Relaxed structures: ScTaCO

In ScTaCO, one C atom in 8 was replaced by B or Se. All runs used one cell of 32 atoms, in which the atoms and the lattice relaxed.

ScTaCO (P-6m2), relaxed in PBEsol (Quantum ESPRESSO):
{"group": "P-6m2", "cell": {"a": 3.113, "c": 10.742}, "sites": [["C", "2h", "1/3", "2/3", 0.1228], ["O", "2g", 0, 0, 0.3823], ["Sc", "2i", "2/3", "1/3", 0.2316], ["Ta", "1a", 0, 0, 0], ["Ta", "1d", "1/3", "2/3", 0.5]]}

B substituting for C in ScTaCO (P-6m2), 1 in 8, relaxed in PBEsol (Quantum ESPRESSO):
{"group": "P3m1", "cell": {"a": 6.242, "c": 10.777}, "sites": [["B", "1a", 0, 0, 0.8794], ["C", "1a", 0, 0, 0.1206], ["C", "3d", 0.0007, 0.5003, 0.8785], ["C", "3d", 0.0015, 0.5008, 0.1241], ["O", "1b", "1/3", "2/3", 0.382], ["O", "1b", "1/3", "2/3", 0.6165], ["O", "3d", 0.3305, 0.1653, 0.3821], ["O", "3d", 0.34, 0.17, 0.6164], ["Sc", "1c", "2/3", "1/3", 0.2315], ["Sc", "1c", "2/3", "1/3", 0.7707], ["Sc", "3d", 0.166, 0.332, 0.2315], ["Sc", "3d", 0.1689, 0.3379, 0.7664], ["Ta", "1a", 0, 0, 0.5012], ["Ta", "1b", "1/3", "2/3", 0.0002], ["Ta", "3d", 0.3372, 0.1686, 0.0014], ["Ta", "3d", 0.5004, 0.0007, 0.4989]]}
